Relaxed structures: Ti2V2CrC5

One point defect at a time was put into Ti2V2CrC5: C vacancy (next to 3 Cr and 3 V); Ti-on-V antisite (site 2 of 2). The perfect cell has 40 atoms. Its lattice was held, and the atoms relaxed.

A neutral C vacancy (next to 3 Cr and 3 V) in Ti2V2CrC5 (R3m), 40-atom cell, spin-polarized, relaxed in PBEsol:
{"group": "R3m", "cell": {"a": 5.893, "c": 36.069}, "sites": [["C", "3a", 0, 0, 0.1006], ["C", "3a", 0, 0, 0.298], ["C", "3a", 0, 0, 0.5031], ["C", "3a", 0, 0, 0.6968], ["C", "9b", 0.0001, 0.5001, 0.697], ["C", "9b", 0.0051, 0.5026, 0.505], ["C", "9b", 0.167, 0.3339, 0.4338], ["C", "9b", 0.1676, 0.3352, 0.6312], ["C", "9b", 0.1679, 0.3357, 0.2335], ["Cr", "3a", 0, 0, 0.2023], ["Cr", "9b", 0.0236, 0.5118, 0.2003], ["Ti", "3a", 0, 0, 0.3989], ["Ti", "3a", 0, 0, 0.8033], ["Ti", "9b", 0.0014, 0.5007, 0.802], ["Ti", "9b", 0.1667, 0.3333, 0.7323], ["V", "3a", 0, 0, 0.5987], ["V", "3a", 0, 0, 0.9969], ["V", "9b", 0.1677, 0.3355, 0.331], ["V", "9b", 0.1743, 0.3486, 0.9343]]}

A neutral Ti-on-V antisite (site 2 of 2) in Ti2V2CrC5 (R3m), 40-atom cell, spin-polarized, relaxed in PBEsol (doubtful: the cells may differ in a second way, such as a distortion that only some of them made, so their differences needn't come from the stated change):
{"group": "R3m", "cell": {"a": 5.893, "c": 36.069}, "sites": [["C", "3a", 0, 0, 0.1007], ["C", "3a", 0, 0, 0.2984], ["C", "3a", 0, 0, 0.5023], ["C", "3a", 0, 0, 0.6971], ["C", "3a", 0, 0, 0.8987], ["C", "9b", 0.0024, 0.5012, 0.2977], ["C", "9b", 0.1667, 0.3334, 0.2334], ["C", "9b", 0.1667, 0.3335, 0.838], ["C", "9b", 0.1673, 0.3347, 0.4343], ["C", "9b", 0.1691, 0.3381, 0.031], ["Cr", "3a", 0, 0, 0.1998], ["Cr", "9b", 0.0252, 0.5126, 0.2022], ["Ti", "3a", 0, 0, 0.3995], ["Ti", "3a", 0, 0, 0.8035], ["Ti", "3a", 0, 0, 0.9975], ["Ti", "9b", 0.0006, 0.5003, 0.3992], ["Ti", "9b", 0.1668, 0.3336, 0.1354], ["V", "3a", 0, 0, 0.5994], ["V", "9b", 0.0012, 0.5006, 0.9979], ["V", "9b", 0.1688, 0.3377, 0.9322]]}
